Relaxed structures: SrAl2ZrO6

Hydrostatic pressure was applied to SrAl2ZrO6. The atoms and the lattice relaxed at each pressure.

SrAl2ZrO6 (I-42m), unstable to distortion according to a learned potential, relaxed in PBEsol (VASP):
{"group": "I-42m", "cell": {"a": 5.192, "c": 7.498}, "sites": [["Al", "4d", 0, 0.5, 0.25], ["O", "4c", 0, 0.5, 0], ["O", "8i", 0.1838, 0.1838, 0.7817], ["Sr", "2b", 0, 0, 0.5], ["Zr", "2a", 0, 0, 0]]}

SrAl2ZrO6 (I-42m), at 2.5 GPa, relaxed in PBEsol (VASP):
{"group": "I-42m", "cell": {"a": 5.166, "c": 7.48}, "sites": [["Al", "4d", 0, 0.5, 0.25], ["O", "4c", 0, 0.5, 0], ["O", "8i", 0.1841, 0.1841, 0.7813], ["Sr", "2b", 0, 0, 0.5], ["Zr", "2a", 0, 0, 0]]}

SrAl2ZrO6 (I-42m), at 2.5 GPa, relaxed in LDA (SIESTA):
{"group": "I-42m", "cell": {"a": 5.115, "c": 7.435}, "sites": [["Al", "4d", 0, 0.5, 0.25], ["O", "4c", 0, 0.5, 0], ["O", "8i", 0.1853, 0.1853, 0.7806], ["Sr", "2b", 0, 0, 0.5], ["Zr", "2a", 0, 0, 0]]}

SrAl2ZrO6 (I-42m), at 5 GPa, relaxed in PBEsol (VASP):
{"group": "I-42m", "cell": {"a": 5.142, "c": 7.462}, "sites": [["Al", "4d", 0, 0.5, 0.25], ["O", "4c", 0, 0.5, 0], ["O", "8i", 0.1844, 0.1844, 0.7809], ["Sr", "2b", 0, 0, 0.5], ["Zr", "2a", 0, 0, 0]]}

SrAl2ZrO6 (I-42m), at 5 GPa, relaxed in LDA (SIESTA):
{"group": "I-42m", "cell": {"a": 5.093, "c": 7.418}, "sites": [["Al", "4d", 0, 0.5, 0.25], ["O", "4c", 0, 0.5, 0], ["O", "8i", 0.1856, 0.1856, 0.7802], ["Sr", "2b", 0, 0, 0.5], ["Zr", "2a", 0, 0, 0]]}

SrAl2ZrO6 (I-42m), at 10 GPa, relaxed in PBEsol (VASP):
{"group": "I-42m", "cell": {"a": 5.098, "c": 7.427}, "sites": [["Al", "4d", 0, 0.5, 0.25], ["O", "4c", 0, 0.5, 0], ["O", "8i", 0.1849, 0.1849, 0.7803], ["Sr", "2b", 0, 0, 0.5], ["Zr", "2a", 0, 0, 0]]}

SrAl2ZrO6 (I-42m), at 10 GPa, relaxed in LDA (SIESTA):
{"group": "I-42m", "cell": {"a": 5.052, "c": 7.382}, "sites": [["Al", "4d", 0, 0.5, 0.25], ["O", "4c", 0, 0.5, 0], ["O", "8i", 0.1861, 0.1861, 0.7796], ["Sr", "2b", 0, 0, 0.5], ["Zr", "2a", 0, 0, 0]]}
